BeAu2SiTe4 (I-4)

This crystal was modelled from BeAg2SiTe4 (I-4) by replacing Ag by Au.

How was it computed?
r2SCAN: meta-GGA DFT (our DFT code), gave the structure
HSE06: hybrid DFT (VASP), at the r2SCAN geometry
PBEsol: plane-wave DFT (VASP), relaxed for itself

Computing times, on virtual CPUs of a shared AMD EPYC server
Method | k-points | One run
r2SCAN (our DFT code) | 6×6×6 | 88 s on 1 CPU
PBEsol (VASP) | 6×6×6 | not given
TASK (GPAW) | 6×6×6 | not given
LAK (VASP) | 6×6×6 | not given
revPBE0 (VASP) | 3×3×3 | not given
HSE06 (VASP) | 3×3×3 | not given
One run is the wall time to compute the 8-atom cell from scratch, at fixed geometry with those k-points, plus any analysis of its bands, orbitals and charges, which differs between methods.

Spin-orbit coupling is left out of the properties listed below, though the crystal holds Te. For the thermal conductivity, force constants were fitted to randomly displaced supercells, with k-meshes of their own, for the phonons' Boltzmann equation with three-phonon, four-phonon and isotope scattering. The crystal is perfect, ordered and at its 0 K volume, and conduction and scattering by electrons are left out. With r2SCAN or PBEsol, half of about 90 measured crystals came within a fifth and nine in ten within a factor of 2, not counting the softest and most anharmonic, for which no value is given. Heat that tunnels between modes is added, by Wigner's formula.

Where are the atoms?
The crystal is tetragonal, I-4 (No. 82), with a = 6.135 Å, c = 11.673 Å. Its sites are Be 2b (0, 0, 1/2); Si 2c (0, 1/2, 1/4); Au 2a (0, 0, 0), 2d (1/2, 0, 1/4); Te 8g (0.219, 0.244, 0.3792).

What does the calculation predict?
Method | Band gap (eV) | Formation energy (eV/atom) | Volume per atom (Å³) | Mean lattice thermal conductivity at 300 K (W/(m K))
r2SCAN | 0.56 | −0.124 | 27.46 | 0.42
HSE06 | 1.00 | n/a | n/a | n/a
PBEsol | 0.22 | −0.064 | 26.84 | 0.83

In r2SCAN the gap is direct; the valence edge is mainly Te p and Au d; the conduction edge is mainly Te s, Au s and Si s. revPBE0 typically makes a semiconductor's gap 0.6 eV too wide. The hybrid revPBE0 in the program VASP disagrees on the band gap, giving 1.65 eV.

What is known of its stability?
At 0 K, r2SCAN finds no imaginary vibration at the zone centre.